Relaxed structures: Pd7In

In Pd7In, every In atom was replaced by Zn, Tl or Pb. Each began in the structure of Pd7In, and the atoms and the lattice relaxed within its symmetry.

Pd7In (I4/mmm), relaxed in AM05 (VASP):
{"group": "I4/mmm", "cell": {"a": 3.908, "c": 15.711}, "sites": [["In", "2b", 0, 0, 0.5], ["Pd", "2a", 0, 0, 0], ["Pd", "4e", 0, 0, 0.2494], ["Pd", "8g", 0, 0.5, 0.1269]]}

Pd7In (I4/mmm), relaxed in MS-B86bl (VASP):
{"group": "I4/mmm", "cell": {"a": 3.93, "c": 15.826}, "sites": [["In", "2b", 0, 0, 0.5], ["Pd", "2a", 0, 0, 0], ["Pd", "4e", 0, 0, 0.2491], ["Pd", "8g", 0, 0.5, 0.1267]]}

Pd7In (I4/mmm), relaxed in r2SCAN+SOC (our DFT code):
{"group": "I4/mmm", "cell": {"a": 3.941, "c": 15.887}, "sites": [["In", "2b", 0, 0, 0.5], ["Pd", "2a", 0, 0, 0], ["Pd", "4e", 0, 0, 0.2496], ["Pd", "8g", 0, 0.5, 0.1263]]}

Pd7Zn (I4/mmm), relaxed in PBEsol (our DFT code):
{"group": "I4/mmm", "cell": {"a": 3.851, "c": 15.484}, "sites": [["Pd", "2a", 0, 0, 0], ["Pd", "4e", 0, 0, 0.2491], ["Pd", "8g", 0, 0.5, 0.1225], ["Zn", "2b", 0, 0, 0.5]]}

Pd7Zn (I4/mmm), relaxed in MS-B86bl (VASP):
{"group": "I4/mmm", "cell": {"a": 3.87, "c": 15.547}, "sites": [["Pd", "2a", 0, 0, 0], ["Pd", "4e", 0, 0, 0.2487], ["Pd", "8g", 0, 0.5, 0.1224], ["Zn", "2b", 0, 0, 0.5]]}

Pd7Zn (I4/mmm), relaxed in r2SCAN+SOC (our DFT code):
{"group": "I4/mmm", "cell": {"a": 3.881, "c": 15.621}, "sites": [["Pd", "2a", 0, 0, 0], ["Pd", "4e", 0, 0, 0.2492], ["Pd", "8g", 0, 0.5, 0.122], ["Zn", "2b", 0, 0, 0.5]]}

Pd7Zn (I4/mmm), relaxed in HSE06 (our DFT code):
{"group": "I4/mmm", "cell": {"a": 3.891, "c": 15.587}, "sites": [["Pd", "2a", 0, 0, 0], ["Pd", "4e", 0, 0, 0.249], ["Pd", "8g", 0, 0.5, 0.1216], ["Zn", "2b", 0, 0, 0.5]]}

Pd7Tl (I4/mmm), relaxed in r2SCAN (our DFT code):
{"group": "I4/mmm", "cell": {"a": 3.968, "c": 15.955}, "sites": [["Pd", "2a", 0, 0, 0], ["Pd", "4e", 0, 0, 0.2499], ["Pd", "8g", 0, 0.5, 0.1283], ["Tl", "2b", 0, 0, 0.5]]}

Pd7Tl (I4/mmm), relaxed in PBEsol (our DFT code):
{"group": "I4/mmm", "cell": {"a": 3.937, "c": 15.791}, "sites": [["Pd", "2a", 0, 0, 0], ["Pd", "4e", 0, 0, 0.2496], ["Pd", "8g", 0, 0.5, 0.1286], ["Tl", "2b", 0, 0, 0.5]]}

Pd7Tl (I4/mmm), relaxed in MS-B86bl (VASP):
{"group": "I4/mmm", "cell": {"a": 3.955, "c": 15.884}, "sites": [["Pd", "2a", 0, 0, 0], ["Pd", "4e", 0, 0, 0.2493], ["Pd", "8g", 0, 0.5, 0.1287], ["Tl", "2b", 0, 0, 0.5]]}

Pd7Tl (I4/mmm), relaxed in r2SCAN+SOC (our DFT code):
{"group": "I4/mmm", "cell": {"a": 3.967, "c": 15.941}, "sites": [["Pd", "2a", 0, 0, 0], ["Pd", "4e", 0, 0, 0.2499], ["Pd", "8g", 0, 0.5, 0.1282], ["Tl", "2b", 0, 0, 0.5]]}

Pd7Tl (I4/mmm), relaxed in HSE06 (our DFT code):
{"group": "I4/mmm", "cell": {"a": 3.928, "c": 16.276}, "sites": [["Pd", "2a", 0, 0, 0], ["Pd", "4e", 0, 0, 0.2503], ["Pd", "8g", 0, 0.5, 0.1273], ["Tl", "2b", 0, 0, 0.5]]}

Pd7Pb (I4/mmm), relaxed in PBEsol (our DFT code):
{"group": "I4/mmm", "cell": {"a": 3.973, "c": 15.669}, "sites": [["Pb", "2b", 0, 0, 0.5], ["Pd", "2a", 0, 0, 0], ["Pd", "4e", 0, 0, 0.249], ["Pd", "8g", 0, 0.5, 0.1286]]}

Pd7Pb (I4/mmm), relaxed in AM05 (VASP):
{"group": "I4/mmm", "cell": {"a": 3.967, "c": 15.646}, "sites": [["Pb", "2b", 0, 0, 0.5], ["Pd", "2a", 0, 0, 0], ["Pd", "4e", 0, 0, 0.249], ["Pd", "8g", 0, 0.5, 0.1286]]}

Pd7Pb (I4/mmm), relaxed in MS-B86bl (VASP):
{"group": "I4/mmm", "cell": {"a": 3.99, "c": 15.762}, "sites": [["Pb", "2b", 0, 0, 0.5], ["Pd", "2a", 0, 0, 0], ["Pd", "4e", 0, 0, 0.2488], ["Pd", "8g", 0, 0.5, 0.1285]]}

Pd7Pb (I4/mmm), relaxed in r2SCAN+SOC (our DFT code):
{"group": "I4/mmm", "cell": {"a": 4.01, "c": 15.749}, "sites": [["Pb", "2b", 0, 0, 0.5], ["Pd", "2a", 0, 0, 0], ["Pd", "4e", 0, 0, 0.2493], ["Pd", "8g", 0, 0.5, 0.1282]]}

Pd7Pb (I4/mmm), relaxed in HSE06 (our DFT code):
{"group": "I4/mmm", "cell": {"a": 3.995, "c": 15.841}, "sites": [["Pb", "2b", 0, 0, 0.5], ["Pd", "2a", 0, 0, 0], ["Pd", "4e", 0, 0, 0.2504], ["Pd", "8g", 0, 0.5, 0.1266]]}
